Relaxed structures: MgAl2Si2

In MgAl2Si2, every Mg atom was replaced by Sc or La. Each began in the structure of MgAl2Si2, and the atoms and the lattice relaxed within its symmetry.

MgAl2Si2 (P-3m1), relaxed in PBEsol (VASP):
{"group": "P-3m1", "cell": {"a": 4.06, "c": 6.596}, "sites": [["Al", "2d", "1/3", "2/3", 0.3663], ["Mg", "1a", 0, 0, 0], ["Si", "2d", "1/3", "2/3", 0.7596]]}

MgAl2Si2 (P-3m1), relaxed in LDA (Quantum ESPRESSO):
{"group": "P-3m1", "cell": {"a": 4.027, "c": 6.543}, "sites": [["Al", "2d", "1/3", "2/3", 0.3662], ["Mg", "1a", 0, 0, 0], ["Si", "2d", "1/3", "2/3", 0.76]]}

MgAl2Si2 (P-3m1), relaxed in r2SCAN-L (VASP):
{"group": "P-3m1", "cell": {"a": 4.04, "c": 6.646}, "sites": [["Al", "2d", "1/3", "2/3", 0.3681], ["Mg", "1a", 0, 0, 0], ["Si", "2d", "1/3", "2/3", 0.7554]]}

MgAl2Si2 (P-3m1), relaxed in HSE06 (VASP):
{"group": "P-3m1", "cell": {"a": 4.06, "c": 6.656}, "sites": [["Al", "2d", "1/3", "2/3", 0.3647], ["Mg", "1a", 0, 0, 0], ["Si", "2d", "1/3", "2/3", 0.755]]}

MgAl2Si2 (P-3m1), relaxed in AM05 (SIESTA):
{"group": "P-3m1", "cell": {"a": 4.066, "c": 6.576}, "sites": [["Al", "2d", "1/3", "2/3", 0.3657], ["Mg", "1a", 0, 0, 0], ["Si", "2d", "1/3", "2/3", 0.7599]]}

ScAl2Si2 (P-3m1), relaxed in LDA (Quantum ESPRESSO):
{"group": "P-3m1", "cell": {"a": 4.079, "c": 6.123}, "sites": [["Al", "2d", "1/3", "2/3", 0.3487], ["Sc", "1a", 0, 0, 0], ["Si", "2d", "1/3", "2/3", 0.7594]]}

ScAl2Si2 (P-3m1), relaxed in r2SCAN-L (VASP):
{"group": "P-3m1", "cell": {"a": 4.108, "c": 6.25}, "sites": [["Al", "2d", "1/3", "2/3", 0.3503], ["Sc", "1a", 0, 0, 0], ["Si", "2d", "1/3", "2/3", 0.753]]}

ScAl2Si2 (P-3m1), relaxed in AM05 (SIESTA):
{"group": "P-3m1", "cell": {"a": 4.12, "c": 6.147}, "sites": [["Al", "2d", "1/3", "2/3", 0.3481], ["Sc", "1a", 0, 0, 0], ["Si", "2d", "1/3", "2/3", 0.7593]]}

LaAl2Si2 (P-3m1), relaxed in PBEsol (VASP):
{"group": "P-3m1", "cell": {"a": 4.212, "c": 6.921}, "sites": [["Al", "2d", "1/3", "2/3", 0.3627], ["La", "1a", 0, 0, 0], ["Si", "2d", "1/3", "2/3", 0.7295]]}

LaAl2Si2 (P-3m1), relaxed in LDA (Quantum ESPRESSO):
{"group": "P-3m1", "cell": {"a": 4.181, "c": 6.879}, "sites": [["Al", "2d", "1/3", "2/3", 0.3622], ["La", "1a", 0, 0, 0], ["Si", "2d", "1/3", "2/3", 0.729]]}

LaAl2Si2 (P-3m1), relaxed in r2SCAN-L (VASP):
{"group": "P-3m1", "cell": {"a": 4.215, "c": 6.999}, "sites": [["Al", "2d", "1/3", "2/3", 0.364], ["La", "1a", 0, 0, 0], ["Si", "2d", "1/3", "2/3", 0.7245]]}

LaAl2Si2 (P-3m1), held on the lattice of MgAl2Si2, relaxed in PBEsol (VASP):
{"group": "P-3m1", "cell": {"a": 4.06, "c": 6.596}, "sites": [["Al", "2d", "1/3", "2/3", 0.3626], ["La", "1a", 0, 0, 0], ["Si", "2d", "1/3", "2/3", 0.7353]]}

LaAl2Si2 (P-3m1), held on the lattice of MgAl2Si2, relaxed in LDA (Quantum ESPRESSO):
{"group": "P-3m1", "cell": {"a": 4.027, "c": 6.544}, "sites": [["Al", "2d", "1/3", "2/3", 0.3621], ["La", "1a", 0, 0, 0], ["Si", "2d", "1/3", "2/3", 0.7348]]}

LaAl2Si2 (P-3m1), held on the lattice of MgAl2Si2, relaxed in r2SCAN (VASP):
{"group": "P-3m1", "cell": {"a": 4.059, "c": 6.658}, "sites": [["Al", "2d", "1/3", "2/3", 0.3649], ["La", "1a", 0, 0, 0], ["Si", "2d", "1/3", "2/3", 0.7315]]}

LaAl2Si2 (P-3m1), held on the lattice of MgAl2Si2, relaxed in r2SCAN-L (VASP):
{"group": "P-3m1", "cell": {"a": 4.04, "c": 6.647}, "sites": [["Al", "2d", "1/3", "2/3", 0.3653], ["La", "1a", 0, 0, 0], ["Si", "2d", "1/3", "2/3", 0.7308]]}
